Relaxed structures: YFeSi

One point defect at a time was put into YFeSi: Fe vacancy; Y vacancy. The perfect cell has 24 atoms. Its lattice was held, and the atoms relaxed.

YFeSi (P4/nmm), relaxed in vdW-DF3-opt1 (Quantum ESPRESSO):
{"group": "P4/nmm", "origin": 2, "cell": {"a": 4.006, "c": 6.439}, "sites": [["Fe", "2a", 0.25, 0.75, 0], ["Si", "2c", 0.25, 0.25, 0.8206], ["Y", "2c", 0.25, 0.25, 0.316]]}

A neutral Fe vacancy in YFeSi (P4/nmm), 24-atom cell, relaxed in r2SCAN (VASP):
{"group": "I-4m2", "cell": {"a": 8.078, "c": 12.92}, "sites": [["Fe", "2b", 0, 0, 0.5], ["Fe", "4f", 0, 0.5, 0.0001], ["Fe", "8g", 0.2469, 0.2469, 0.5], ["Si", "8i", 0, 0.2492, 0.5896], ["Si", "8i", 0, 0.2515, 0.0844], ["Y", "8i", 0, 0.2446, 0.8491], ["Y", "8i", 0, 0.2486, 0.3414]]}

A neutral Fe vacancy in YFeSi (P4/nmm), 24-atom cell, relaxed in PBEsol (VASP):
{"group": "I-4m2", "cell": {"a": 7.984, "c": 12.901}, "sites": [["Fe", "2b", 0, 0, 0.5], ["Fe", "4f", 0, 0.5, 0.0004], ["Fe", "8g", 0.246, 0.246, 0.5], ["Si", "8i", 0, 0.247, 0.083], ["Si", "8i", 0, 0.249, 0.5918], ["Y", "8i", 0, 0.2459, 0.846], ["Y", "8i", 0, 0.2499, 0.3401]]}

A neutral Fe vacancy in YFeSi (P4/nmm), 24-atom cell, relaxed in vdW-DF3-opt1 (Quantum ESPRESSO):
{"group": "I-4m2", "cell": {"a": 8.011, "c": 12.878}, "sites": [["Fe", "2a", 0, 0, 0], ["Fe", "4f", 0, 0.5, 0.5004], ["Fe", "8g", 0.2463, 0.2463, 0], ["Si", "8i", 0, 0.2483, 0.5843], ["Si", "8i", 0, 0.2491, 0.0921], ["Y", "8i", 0, 0.2455, 0.3461], ["Y", "8i", 0, 0.2496, 0.8397]]}

A neutral Y vacancy in YFeSi (P4/nmm), 24-atom cell, relaxed in r2SCAN (VASP):
{"group": "I4mm", "cell": {"a": 8.078, "c": 12.92}, "sites": [["Fe", "8d", 0, 0.2452, 0.0015], ["Fe", "8d", 0, 0.2505, 0.4995], ["Si", "2a", 0, 0, 0.4189], ["Si", "2a", 0, 0, 0.9128], ["Si", "4b", 0, 0.5, 0.4117], ["Si", "8c", 0.2498, 0.2498, 0.0869], ["Y", "2a", 0, 0, 0.6575], ["Y", "4b", 0, 0.5, 0.1533], ["Y", "8c", 0.2488, 0.2488, 0.3429]]}

A neutral Y vacancy in YFeSi (P4/nmm), 24-atom cell, relaxed in PBEsol (VASP):
{"group": "I4mm", "cell": {"a": 7.984, "c": 12.901}, "sites": [["Fe", "8d", 0, 0.2445, 0.0013], ["Fe", "8d", 0, 0.2501, 0.4996], ["Si", "2a", 0, 0, 0.4165], ["Si", "2a", 0, 0, 0.9096], ["Si", "4b", 0, 0.5, 0.412], ["Si", "8c", 0.2495, 0.2495, 0.0886], ["Y", "2a", 0, 0, 0.6594], ["Y", "4b", 0, 0.5, 0.1548], ["Y", "8c", 0.2484, 0.2484, 0.3413]]}

A neutral Y vacancy in YFeSi (P4/nmm), 24-atom cell, relaxed in vdW-DF3-opt1 (Quantum ESPRESSO):
{"group": "I4mm", "cell": {"a": 8.011, "c": 12.878}, "sites": [["Fe", "8d", 0, 0.2445, 0.0013], ["Fe", "8d", 0, 0.2499, 0.4996], ["Si", "2a", 0, 0, 0.4157], ["Si", "2a", 0, 0, 0.9094], ["Si", "4b", 0, 0.5, 0.4114], ["Si", "8c", 0.2492, 0.2492, 0.0892], ["Y", "2a", 0, 0, 0.6593], ["Y", "4b", 0, 0.5, 0.155], ["Y", "8c", 0.2483, 0.2483, 0.3412]]}
